Relaxed structures: MoMn2Pt

In MoMn2Pt, a fraction x of the Mo atoms was replaced by W. Every composition used one cell of 12 atoms with 3 of these sites, and the atoms and the lattice relaxed.

MoMn2Pt (C2/m), spin-polarized, relaxed in PBEsol:
{"group": "C2/m", "cell": {"a": 5.365, "b": 5.365, "c": 3.577, "beta": 90.03}, "sites": [["Mn", "4f", 0.25, 0.25, 0.5], ["Mo", "2a", 0, 0, 0], ["Pt", "2b", 0, 0.5, 0]]}
